Relaxed structures: LaLuO3

Films of LaLuO3 with (100) faces were cut to different thicknesses. Each has the bulk's composition, and bare surfaces. Indices refer to the conventional cell of the ordered crystal (Pnma). The in-plane lattice was held at the bulk's, and all atoms relaxed.

LaLuO3 (Pnma), relaxed in LDA (VASP):
{"group": "Pnma", "cell": {"a": 5.897, "b": 8.202, "c": 5.721}, "sites": [["La", "4c", 0.0504, 0.25, 0.9849], ["Lu", "4b", 0, 0, 0.5], ["O", "4c", 0.0484, 0.75, 0.6186], ["O", "8d", 0.1984, 0.5634, 0.1971]]}

The (100) surface of LaLuO3 (Pnma), 5.9 Å film, relaxed in LDA (VASP):
20
Lattice="8.2013 0 0 0 5.7204 0 0 0 18.2889" pbc="T T F"
O 4.23 0.936 6.811
O 8.072 0.936 6.811
La 2.05 0.184 7.333
O 6.151 3.55 7.503
La 6.151 0.093 7.836
Lu 4.194 2.772 7.822
Lu 8.107 2.772 7.822
O 2.05 2.361 7.986
O 0.541 4.639 8.741
O 3.56 4.639 8.741
O 4.641 1.779 9.548
O 7.66 1.779 9.548
O 6.151 5.222 10.302
La 2.05 2.953 10.453
Lu 0.094 5.632 10.467
Lu 4.007 5.632 10.467
O 2.05 0.689 10.786
La 6.151 3.045 10.955
O 0.129 3.796 11.478
O 3.971 3.796 11.478

The (100) surface of LaLuO3 (Pnma), 8.8 Å film, relaxed in LDA (VASP):
30
Lattice="8.2013 0 0 0 5.7204 0 0 0 21.2377" pbc="T T F"
O 4.236 0.797 6.87
O 8.066 0.797 6.87
O 6.151 3.485 7.376
La 2.05 0.082 7.506
Lu 4.206 2.72 7.72
Lu 8.096 2.72 7.72
O 2.05 2.369 7.835
La 6.151 5.703 7.893
O 0.517 4.505 8.864
O 3.584 4.505 8.864
O 4.589 1.764 9.488
O 7.713 1.764 9.488
La 2.05 2.981 10.25
O 6.151 5.057 10.429
Lu 0 0 10.619
Lu 4.101 0 10.619
O 2.05 0.663 10.808
La 6.151 2.739 10.987
O 0.489 3.957 11.75
O 3.612 3.957 11.75
O 4.617 1.215 12.373
O 7.685 1.215 12.373
La 2.05 0.017 13.345
O 6.151 3.351 13.402
Lu 0.105 3 13.518
Lu 3.996 3 13.518
La 6.151 5.639 13.731
O 2.05 2.235 13.861
O 0.135 4.923 14.367
O 3.965 4.923 14.367

The (100) surface of LaLuO3 (Pnma), 11.8 Å film, relaxed in LDA (VASP):
40
Lattice="8.2013 0 0 0 5.7204 0 0 0 24.1864" pbc="T T F"
O 4.228 0.841 6.876
O 8.074 0.841 6.876
O 6.151 3.512 7.348
La 2.05 0.123 7.512
Lu 4.204 2.759 7.74
Lu 8.098 2.759 7.74
La 6.151 0.011 7.844
O 2.05 2.398 7.865
O 0.529 4.539 8.862
O 3.572 4.539 8.862
O 4.6 1.834 9.521
O 7.702 1.834 9.521
La 2.05 3.037 10.29
O 6.151 5.066 10.296
Lu 4.126 0.024 10.587
Lu 8.175 0.024 10.587
O 2.05 0.694 10.765
La 6.151 2.825 11.002
O 0.511 4.052 11.814
O 3.59 4.052 11.814
O 4.612 1.192 12.373
O 7.69 1.192 12.373
La 2.05 5.685 13.184
O 6.151 3.554 13.421
Lu 0.026 2.884 13.6
Lu 4.075 2.884 13.6
La 6.151 0.177 13.897
O 2.05 2.206 13.891
O 0.499 4.694 14.666
O 3.602 4.694 14.666
O 4.629 1.678 15.324
O 7.673 1.678 15.324
La 2.05 2.872 16.342
O 6.151 5.258 16.321
Lu 0.103 5.619 16.447
Lu 3.997 5.619 16.447
La 6.151 2.983 16.675
O 2.05 0.652 16.838
O 0.127 3.701 17.311
O 3.973 3.701 17.311
